Relaxed structures: GaAl2As3

In GaAl2As3, one As atom in 12 (next to 1 Al and 3 Ga) was replaced by Sb or Te. All runs used one cell of 24 atoms, in which the atoms and the lattice relaxed.

GaAl2As3 (P3m1), relaxed in r2SCAN+D3(BJ) (GPAW):
{"group": "P3m1", "cell": {"a": 4.002, "c": 9.788}, "sites": [["Al", "1a", 0, 0, 0.0003], ["Al", "1c", "2/3", "1/3", 0.3338], ["As", "1a", 0, 0, 0.7504], ["As", "1b", "1/3", "2/3", 0.416], ["As", "1c", "2/3", "1/3", 0.0833], ["Ga", "1b", "1/3", "2/3", 0.6662]]}

Sb substituting for As (next to 1 Al and 3 Ga) in GaAl2As3 (P3m1), 1 in 12, relaxed in r2SCAN (VASP):
{"group": "P3m1", "cell": {"a": 8.084, "c": 9.884}, "sites": [["Al", "1a", 0, 0, 0.0164], ["Al", "1b", "1/3", "2/3", 0.328], ["Al", "3d", 0.0003, 0.5001, 0.9995], ["Al", "3d", 0.3355, 0.1677, 0.3359], ["As", "1b", "1/3", "2/3", 0.0794], ["As", "1c", "2/3", "1/3", 0.4192], ["As", "3d", 0.0003, 0.5001, 0.7497], ["As", "3d", 0.1681, 0.3362, 0.4127], ["As", "3d", 0.3373, 0.1686, 0.0866], ["Ga", "1c", "2/3", "1/3", 0.667], ["Ga", "3d", 0.173, 0.3459, 0.6616], ["Sb", "1a", 0, 0, 0.7516]]}

Sb substituting for As (next to 1 Al and 3 Ga) in GaAl2As3 (P3m1), 1 in 12, relaxed in PBEsol (GPAW):
{"group": "P3m1", "cell": {"a": 8.099, "c": 9.897}, "sites": [["Al", "1a", 0, 0, 0.0162], ["Al", "1b", "1/3", "2/3", 0.3279], ["Al", "3d", 0.0003, 0.5001, 0.9996], ["Al", "3d", 0.3355, 0.1677, 0.3358], ["As", "1b", "1/3", "2/3", 0.0794], ["As", "1c", "2/3", "1/3", 0.4191], ["As", "3d", 0.0001, 0.5001, 0.7501], ["As", "3d", 0.168, 0.336, 0.4124], ["As", "3d", 0.3373, 0.1687, 0.0865], ["Ga", "1c", "2/3", "1/3", 0.6674], ["Ga", "3d", 0.1726, 0.3451, 0.6617], ["Sb", "1a", 0, 0, 0.7519]]}

Sb substituting for As (next to 1 Al and 3 Ga) in GaAl2As3 (P3m1), 1 in 12, relaxed in r2SCAN+D3(BJ) (GPAW):
{"group": "P3m1", "cell": {"a": 8.056, "c": 9.851}, "sites": [["Al", "1a", 0, 0, 0.016], ["Al", "1b", "1/3", "2/3", 0.328], ["Al", "3d", 0.0002, 0.5001, 0.9996], ["Al", "3d", 0.3355, 0.1677, 0.3359], ["As", "1b", "1/3", "2/3", 0.0795], ["As", "1c", "2/3", "1/3", 0.4191], ["As", "3d", 0.0002, 0.5001, 0.7499], ["As", "3d", 0.1681, 0.3361, 0.4126], ["As", "3d", 0.3373, 0.1686, 0.0866], ["Ga", "1c", "2/3", "1/3", 0.6672], ["Ga", "3d", 0.1727, 0.3455, 0.6616], ["Sb", "1a", 0, 0, 0.7516]]}

Te substituting for As (next to 1 Al and 3 Ga) in GaAl2As3 (P3m1), 1 in 12, relaxed in r2SCAN (VASP):
{"group": "P3m1", "cell": {"a": 8.114, "c": 9.875}, "sites": [["Al", "1a", 0, 0, 0.0201], ["Al", "1b", "1/3", "2/3", 0.3299], ["Al", "3d", 0.0015, 0.5008, 0.0016], ["Al", "3d", 0.3356, 0.1678, 0.3356], ["As", "1b", "1/3", "2/3", 0.0812], ["As", "1c", "2/3", "1/3", 0.4167], ["As", "3d", 0.1674, 0.3348, 0.412], ["As", "3d", 0.3368, 0.1684, 0.0854], ["As", "3d", 0.5017, 0.0035, 0.7517], ["Ga", "1c", "2/3", "1/3", 0.665], ["Ga", "3d", 0.1803, 0.3605, 0.6596], ["Te", "1a", 0, 0, 0.7496]]}

Te substituting for As (next to 1 Al and 3 Ga) in GaAl2As3 (P3m1), 1 in 12, relaxed in PBEsol (GPAW):
{"group": "P3m1", "cell": {"a": 8.125, "c": 9.903}, "sites": [["Al", "1a", 0, 0, 0.0203], ["Al", "1b", "1/3", "2/3", 0.3301], ["Al", "3d", 0.0018, 0.5009, 0.0019], ["Al", "3d", 0.3355, 0.1677, 0.335], ["As", "1b", "1/3", "2/3", 0.0816], ["As", "1c", "2/3", "1/3", 0.4159], ["As", "3d", 0.1673, 0.3345, 0.4117], ["As", "3d", 0.3372, 0.1686, 0.0852], ["As", "3d", 0.502, 0.0039, 0.7524], ["Ga", "1c", "2/3", "1/3", 0.6642], ["Ga", "3d", 0.1797, 0.3595, 0.6597], ["Te", "1a", 0, 0, 0.7502]]}

Te substituting for As (next to 1 Al and 3 Ga) in GaAl2As3 (P3m1), 1 in 12, relaxed in r2SCAN+D3(BJ) (GPAW):
{"group": "P3m1", "cell": {"a": 8.09, "c": 9.83}, "sites": [["Al", "1a", 0, 0, 0.02], ["Al", "1b", "1/3", "2/3", 0.3303], ["Al", "3d", 0.0013, 0.5007, 0.0018], ["Al", "3d", 0.3353, 0.1676, 0.3358], ["As", "1b", "1/3", "2/3", 0.0811], ["As", "1c", "2/3", "1/3", 0.4162], ["As", "3d", 0.1674, 0.3347, 0.4118], ["As", "3d", 0.3368, 0.1684, 0.0853], ["As", "3d", 0.5019, 0.0038, 0.7517], ["Ga", "1c", "2/3", "1/3", 0.6648], ["Ga", "3d", 0.1802, 0.3605, 0.6598], ["Te", "1a", 0, 0, 0.7489]]}
